Relaxed structures: CdPSe3

In CdPSe3, every P atom was replaced by N, As or Sb. Each began in the structure of CdPSe3, and the atoms and the lattice relaxed within its symmetry.

CdPSe3 (R-3), relaxed in HSE06+D3(BJ) (our DFT code):
{"group": "R-3", "cell": {"a": 6.452, "c": 19.495}, "sites": [["Cd", "6c", 0, 0, 0.1763], ["P", "6c", 0, 0, 0.4427], ["Se", "18f", 0.0002, 0.6454, 0.2567]]}

CdPSe3 (R-3), relaxed in LDA (CP2K):
{"group": "R-3", "cell": {"a": 6.442, "c": 19.528}, "sites": [["Cd", "6c", 0, 0, 0.1768], ["P", "6c", 0, 0, 0.4424], ["Se", "18f", 0.0043, 0.6477, 0.7432]]}

CdNSe3 (R-3), relaxed in rVV10 (our DFT code):
{"group": "R-3", "cell": {"a": 6.187, "c": 19.925}, "sites": [["Cd", "6c", 0, 0, 0.1931], ["N", "6c", 0, 0, 0.4198], ["Se", "18f", 0.0006, 0.6001, 0.2578]]}

CdNSe3 (R-3), relaxed in HSE06+D3(BJ) (our DFT code):
{"group": "R-3", "cell": {"a": 6.027, "c": 19.054}, "sites": [["Cd", "6c", 0, 0, 0.1941], ["N", "6c", 0, 0, 0.4199], ["Se", "18f", 0.0024, 0.5999, 0.258]]}

CdAsSe3 (R-3), relaxed in HSE06+D3(BJ) (our DFT code):
{"group": "R-3", "cell": {"a": 6.544, "c": 19.74}, "sites": [["As", "6c", 0, 0, 0.4384], ["Cd", "6c", 0, 0, 0.1751], ["Se", "18f", 0.004, 0.6856, 0.0753]]}

CdSbSe3 (R-3), relaxed in rVV10 (our DFT code):
{"group": "R-3", "cell": {"a": 6.901, "c": 20.825}, "sites": [["Cd", "6c", 0, 0, 0.1752], ["Sb", "6c", 0, 0, 0.4317], ["Se", "18f", 0.0183, 0.6467, 0.5912]]}

CdSbSe3 (R-3), relaxed in HSE06+D3(BJ) (our DFT code):
{"group": "R-3", "cell": {"a": 6.695, "c": 20.148}, "sites": [["Cd", "6c", 0, 0, 0.1666], ["Sb", "6c", 0, 0, 0.4319], ["Se", "18f", 0.0008, 0.3618, 0.408]]}

CdSbSe3 (R-3), relaxed in LDA (CP2K):
{"group": "R-3", "cell": {"a": 6.691, "c": 20.398}, "sites": [["Cd", "6c", 0, 0, 0.1786], ["Sb", "6c", 0, 0, 0.4323], ["Se", "18f", 0.0193, 0.7136, 0.9239]]}

CdAsSe3 (R-3), held on the lattice of CdPSe3, relaxed in r2SCAN+D3(BJ) (our DFT code):
{"group": "R-3", "cell": {"a": 6.516, "c": 20.19}, "sites": [["As", "6c", 0, 0, 0.439], ["Cd", "6c", 0, 0, 0.1726], ["Se", "18f", 0.0002, 0.3189, 0.9239]]}

CdAsSe3 (R-3), held on the lattice of CdPSe3, relaxed in rVV10 (our DFT code):
{"group": "R-3", "cell": {"a": 6.636, "c": 20.026}, "sites": [["As", "6c", 0, 0, 0.4369], ["Cd", "6c", 0, 0, 0.1802], ["Se", "18f", 0.0048, 0.697, 0.0737]]}

CdAsSe3 (R-3), held on the lattice of CdPSe3, relaxed in HSE06+D3(BJ) (our DFT code):
{"group": "R-3", "cell": {"a": 6.452, "c": 19.493}, "sites": [["As", "6c", 0, 0, 0.4377], ["Cd", "6c", 0, 0, 0.1752], ["Se", "18f", 0.0013, 0.3151, 0.0736]]}
